Relaxed structures: Ge3Si3N8

In Ge3Si3N8, one N atom in 16 (next to 3 Si) was replaced by C or O. All runs used one cell of 28 atoms, in which the atoms and the lattice relaxed.

Ge3Si3N8 (R3), relaxed in r2SCAN (VASP):
{"group": "R3", "cell": {"a": 9.364, "c": 5.749}, "sites": [["Ge", "9b", 0.0449, 0.8338, 0.5831], ["N", "3a", 0, 0, 0.0595], ["N", "3a", 0, 0, 0.5604], ["N", "9b", 0.0169, 0.4734, 0.4907], ["N", "9b", 0.0231, 0.5384, 0.9689], ["Si", "9b", 0.0402, 0.207, 0.084]]}

C substituting for N (next to 3 Si) in Ge3Si3N8 (R3), 1 in 16, spin-polarized, relaxed in r2SCAN (VASP):
{"group": "R3", "cell": {"a": 9.45, "c": 11.431}, "sites": [["C", "3a", 0, 0, 0.0274], ["Ge", "9b", 0.1661, 0.4561, 0.9573], ["Ge", "9b", 0.1673, 0.4544, 0.4602], ["N", "3a", 0, 0, 0.2725], ["N", "3a", 0, 0, 0.531], ["N", "3a", 0, 0, 0.7888], ["N", "9b", 0.1366, 0.792, 0.5781], ["N", "9b", 0.1414, 0.7859, 0.078], ["N", "9b", 0.1503, 0.3525, 0.8187], ["N", "9b", 0.1508, 0.3575, 0.3178], ["Si", "9b", 0.1595, 0.7069, 0.7082], ["Si", "9b", 0.1692, 0.7077, 0.2085]]}

C substituting for N (next to 3 Si) in Ge3Si3N8 (R3), 1 in 16, spin-polarized, relaxed in PBEsol (GPAW):
{"group": "R3", "cell": {"a": 9.495, "c": 11.473}, "sites": [["C", "3a", 0, 0, 0.026], ["Ge", "9b", 0.166, 0.4557, 0.9573], ["Ge", "9b", 0.1671, 0.4539, 0.4605], ["N", "3a", 0, 0, 0.2702], ["N", "3a", 0, 0, 0.5302], ["N", "3a", 0, 0, 0.7888], ["N", "9b", 0.1371, 0.7934, 0.5787], ["N", "9b", 0.1419, 0.7871, 0.0783], ["N", "9b", 0.1513, 0.3518, 0.8188], ["N", "9b", 0.1516, 0.3567, 0.3181], ["Si", "9b", 0.1604, 0.7065, 0.708], ["Si", "9b", 0.1692, 0.7076, 0.2085]]}

O substituting for N (next to 3 Si) in Ge3Si3N8 (R3), 1 in 16, relaxed in r2SCAN (VASP):
{"group": "R3", "cell": {"a": 9.432, "c": 11.53}, "sites": [["Ge", "9b", 0.167, 0.4565, 0.9578], ["Ge", "9b", 0.1673, 0.4559, 0.4581], ["N", "3a", 0, 0, 0.2765], ["N", "3a", 0, 0, 0.5308], ["N", "3a", 0, 0, 0.7854], ["N", "9b", 0.1387, 0.7894, 0.5781], ["N", "9b", 0.1403, 0.7891, 0.0788], ["N", "9b", 0.1511, 0.3569, 0.8173], ["N", "9b", 0.1512, 0.3567, 0.3176], ["O", "3a", 0, 0, 0.0308], ["Si", "9b", 0.158, 0.7079, 0.7087], ["Si", "9b", 0.1678, 0.7074, 0.2091]]}

O substituting for N (next to 3 Si) in Ge3Si3N8 (R3), 1 in 16, relaxed in PBEsol (GPAW):
{"group": "R3", "cell": {"a": 9.472, "c": 11.585}, "sites": [["Ge", "9b", 0.1672, 0.4561, 0.9579], ["Ge", "9b", 0.1673, 0.4553, 0.4581], ["N", "3a", 0, 0, 0.2744], ["N", "3a", 0, 0, 0.5297], ["N", "3a", 0, 0, 0.7846], ["N", "9b", 0.1393, 0.7909, 0.5785], ["N", "9b", 0.1408, 0.7905, 0.0794], ["N", "9b", 0.1517, 0.3558, 0.8176], ["N", "9b", 0.1519, 0.3556, 0.3179], ["O", "3a", 0, 0, 0.0297], ["Si", "9b", 0.1585, 0.7078, 0.7086], ["Si", "9b", 0.168, 0.7074, 0.2091]]}
